Computed properties of Mn3Cu2AuSn2 (Pm)

Mn3Cu2AuSn2 was derived from Mn3Cu3Sn2 (Amm2; itself made from Mn3Sn by substitution) by replacing 33.3% of the Cu by Au in an ordered pattern.

The geometry is from PBE (GPAW, 550 eV cutoff) under symmetry constraints. Single-point runs followed with r2SCAN (VASP). Values from the machine-learned potential MACE-MPA-0 follow a separate relaxation.

Computing times, on virtual CPUs of a shared server
Method | k-points | One run
PBE (GPAW) | 8×7×7 | 5.9 min on 8 CPUs
r2SCAN (VASP) | 8×7×7 | not given
MACE-MPA-0 | n/a | under 1 s on 1 CPU
One run is the wall time to compute the 8-atom cell from scratch, at fixed geometry with those k-points, plus any analysis of its bands, orbitals and charges, which differs between methods.

The density of states is a broadened average over interpolated bands, and can be 20% or more from the value at the Fermi level itself. The formation energy's elemental references include antiferromagnetic fcc Mn. The spins were started parallel, and another order may lie lower.

The crystal is monoclinic (Pm). Its primitive cell in POSCAR format:
Mn3Cu2AuSn2
1.0
4.4398 0 0
0 2.8785 5.0583
0 -2.7888 5.0052
Mn Au Cu Sn
3 1 2 2
Direct
0 0.1549 0.1612
0.5 0.8513 0.3142
0.5 0.322 0.8491
0 0.149 0.6816
0 0.687 0.1651
0.5 0.8292 0.8478
0.5 0.3451 0.3174
0 0.6615 0.6635

Property | PBE | MACE-MPA-0 | r2SCAN
Formation energy (eV/atom) | 0.125 | 0.064 | n/a
Spin moment per atom (μB) | 1.14 | n/a | 1.41
Volume per atom (Å³) | 15.82 | 15.89 | n/a
Bulk modulus (GPa) | n/a | 79 | n/a
Density of states within 0.4 eV of E_F (states/eV per atom) | 0.73 | n/a | 0.54

It has no band gap in PBE, and the states at the Fermi level are mainly Mn d.

At 0 K, MACE-MPA-0 finds no imaginary vibration in a supercell of 64 atoms. In PBE it is unstable against its elements.